Relaxed structures: Hf2TiSiC4

In Hf2TiSiC4, every Si atom was replaced by Ge or Sn. Each began in the structure of Hf2TiSiC4, and the atoms and the lattice relaxed within its symmetry.

Hf2TiSiC4 (P3m1), relaxed in r2SCAN (our DFT code):
{"group": "P3m1", "cell": {"a": 3.404, "c": 11.012}, "sites": [["C", "1a", 0, 0, 0.768], ["C", "1b", "1/3", "2/3", 0.003], ["C", "1b", "1/3", "2/3", 0.5003], ["C", "1c", "2/3", "1/3", 0.2281], ["Hf", "1b", "1/3", "2/3", 0.6987], ["Hf", "1c", "2/3", "1/3", 0.4291], ["Si", "1b", "1/3", "2/3", 0.1758], ["Ti", "1a", 0, 0, 0.9489]]}

Hf2TiSiC4 (P3m1), relaxed in PBEsol (our DFT code):
{"group": "P3m1", "cell": {"a": 3.386, "c": 10.954}, "sites": [["C", "1a", 0, 0, 0.7685], ["C", "1b", "1/3", "2/3", 0.0023], ["C", "1b", "1/3", "2/3", 0.5003], ["C", "1c", "2/3", "1/3", 0.2279], ["Hf", "1b", "1/3", "2/3", 0.6985], ["Hf", "1c", "2/3", "1/3", 0.4291], ["Si", "1b", "1/3", "2/3", 0.1765], ["Ti", "1a", 0, 0, 0.9489]]}

Hf2TiSiC4 (P3m1), relaxed in HSE06 (VASP):
{"group": "P3m1", "cell": {"a": 3.398, "c": 10.952}, "sites": [["C", "1a", 0, 0, 0.7683], ["C", "1b", "1/3", "2/3", 0.0018], ["C", "1b", "1/3", "2/3", 0.5006], ["C", "1c", "2/3", "1/3", 0.2279], ["Hf", "1b", "1/3", "2/3", 0.6997], ["Hf", "1c", "2/3", "1/3", 0.4294], ["Si", "1b", "1/3", "2/3", 0.1756], ["Ti", "1a", 0, 0, 0.9488]]}

Hf2TiSiC4 (P3m1), relaxed in optB88-vdW (CP2K):
{"group": "P3m1", "cell": {"a": 3.398, "c": 11.027}, "sites": [["C", "1a", 0, 0, 0.767], ["C", "1b", "1/3", "2/3", 0.0036], ["C", "1b", "1/3", "2/3", 0.5], ["C", "1c", "2/3", "1/3", 0.2294], ["Hf", "1b", "1/3", "2/3", 0.6974], ["Hf", "1c", "2/3", "1/3", 0.4294], ["Si", "1b", "1/3", "2/3", 0.1772], ["Ti", "1a", 0, 0, 0.9479]]}

Hf2TiGeC4 (P3m1), relaxed in PBEsol (our DFT code):
{"group": "P3m1", "cell": {"a": 3.442, "c": 10.952}, "sites": [["C", "1a", 0, 0, 0.7654], ["C", "1b", "1/3", "2/3", 0.5025], ["C", "1b", "1/3", "2/3", 0.9913], ["C", "1c", "2/3", "1/3", 0.2343], ["Ge", "1b", "1/3", "2/3", 0.1765], ["Hf", "1b", "1/3", "2/3", 0.7015], ["Hf", "1c", "2/3", "1/3", 0.4355], ["Ti", "1a", 0, 0, 0.9449]]}

Hf2TiGeC4 (P3m1), relaxed in HSE06 (VASP):
{"group": "P3m1", "cell": {"a": 3.451, "c": 10.971}, "sites": [["C", "1a", 0, 0, 0.7653], ["C", "1b", "1/3", "2/3", 0.5027], ["C", "1b", "1/3", "2/3", 0.9917], ["C", "1c", "2/3", "1/3", 0.234], ["Ge", "1b", "1/3", "2/3", 0.1762], ["Hf", "1b", "1/3", "2/3", 0.7022], ["Hf", "1c", "2/3", "1/3", 0.4352], ["Ti", "1a", 0, 0, 0.9446]]}

Hf2TiGeC4 (P3m1), relaxed in optB88-vdW (CP2K):
{"group": "P3m1", "cell": {"a": 3.46, "c": 11.054}, "sites": [["C", "1a", 0, 0, 0.7634], ["C", "1b", "1/3", "2/3", 0.5024], ["C", "1b", "1/3", "2/3", 0.9912], ["C", "1c", "2/3", "1/3", 0.2375], ["Ge", "1b", "1/3", "2/3", 0.1778], ["Hf", "1b", "1/3", "2/3", 0.7], ["Hf", "1c", "2/3", "1/3", 0.4366], ["Ti", "1a", 0, 0, 0.943]]}

Hf2TiSnC4 (P3m1), relaxed in PBEsol (our DFT code):
{"group": "P3m1", "cell": {"a": 3.575, "c": 10.731}, "sites": [["C", "1a", 0, 0, 0.7588], ["C", "1b", "1/3", "2/3", 0.5068], ["C", "1b", "1/3", "2/3", 0.9657], ["C", "1c", "2/3", "1/3", 0.2446], ["Hf", "1b", "1/3", "2/3", 0.7117], ["Hf", "1c", "2/3", "1/3", 0.4489], ["Sn", "1b", "1/3", "2/3", 0.1769], ["Ti", "1a", 0, 0, 0.9385]]}

Hf2TiSnC4 (P3m1), relaxed in HSE06 (VASP):
{"group": "P3m1", "cell": {"a": 3.568, "c": 10.858}, "sites": [["C", "1a", 0, 0, 0.7594], ["C", "1b", "1/3", "2/3", 0.5067], ["C", "1b", "1/3", "2/3", 0.9702], ["C", "1c", "2/3", "1/3", 0.2448], ["Hf", "1b", "1/3", "2/3", 0.7092], ["Hf", "1c", "2/3", "1/3", 0.4466], ["Sn", "1b", "1/3", "2/3", 0.178], ["Ti", "1a", 0, 0, 0.9372]]}

Hf2TiSnC4 (P3m1), relaxed in optB88-vdW (CP2K):
{"group": "P3m1", "cell": {"a": 3.578, "c": 10.972}, "sites": [["C", "1a", 0, 0, 0.757], ["C", "1b", "1/3", "2/3", 0.5067], ["C", "1b", "1/3", "2/3", 0.969], ["C", "1c", "2/3", "1/3", 0.2492], ["Hf", "1b", "1/3", "2/3", 0.7065], ["Hf", "1c", "2/3", "1/3", 0.4486], ["Sn", "1b", "1/3", "2/3", 0.1796], ["Ti", "1a", 0, 0, 0.9353]]}

Hf2TiGeC4 (P3m1), held on the lattice of Hf2TiSiC4, relaxed in r2SCAN (our DFT code):
{"group": "P3m1", "cell": {"a": 3.404, "c": 11.012}, "sites": [["C", "1a", 0, 0, 0.7659], ["C", "1b", "1/3", "2/3", 0.5022], ["C", "1b", "1/3", "2/3", 0.9951], ["C", "1c", "2/3", "1/3", 0.234], ["Ge", "1b", "1/3", "2/3", 0.1769], ["Hf", "1b", "1/3", "2/3", 0.6995], ["Hf", "1c", "2/3", "1/3", 0.4333], ["Ti", "1a", 0, 0, 0.9451]]}

Hf2TiGeC4 (P3m1), held on the lattice of Hf2TiSiC4, relaxed in PBEsol (our DFT code):
{"group": "P3m1", "cell": {"a": 3.386, "c": 10.954}, "sites": [["C", "1a", 0, 0, 0.7664], ["C", "1b", "1/3", "2/3", 0.5023], ["C", "1b", "1/3", "2/3", 0.9942], ["C", "1c", "2/3", "1/3", 0.2339], ["Ge", "1b", "1/3", "2/3", 0.1773], ["Hf", "1b", "1/3", "2/3", 0.6994], ["Hf", "1c", "2/3", "1/3", 0.4335], ["Ti", "1a", 0, 0, 0.9451]]}

Hf2TiGeC4 (P3m1), held on the lattice of Hf2TiSiC4, relaxed in HSE06 (VASP):
{"group": "P3m1", "cell": {"a": 3.398, "c": 10.951}, "sites": [["C", "1a", 0, 0, 0.7661], ["C", "1b", "1/3", "2/3", 0.5025], ["C", "1b", "1/3", "2/3", 0.9939], ["C", "1c", "2/3", "1/3", 0.2336], ["Ge", "1b", "1/3", "2/3", 0.1769], ["Hf", "1b", "1/3", "2/3", 0.7005], ["Hf", "1c", "2/3", "1/3", 0.4335], ["Ti", "1a", 0, 0, 0.9449]]}

Hf2TiGeC4 (P3m1), held on the lattice of Hf2TiSiC4, relaxed in optB88-vdW (CP2K):
{"group": "P3m1", "cell": {"a": 3.397, "c": 11.027}, "sites": [["C", "1a", 0, 0, 0.7646], ["C", "1b", "1/3", "2/3", 0.5023], ["C", "1b", "1/3", "2/3", 0.9939], ["C", "1c", "2/3", "1/3", 0.2365], ["Ge", "1b", "1/3", "2/3", 0.1783], ["Hf", "1b", "1/3", "2/3", 0.6984], ["Hf", "1c", "2/3", "1/3", 0.4345], ["Ti", "1a", 0, 0, 0.9435]]}
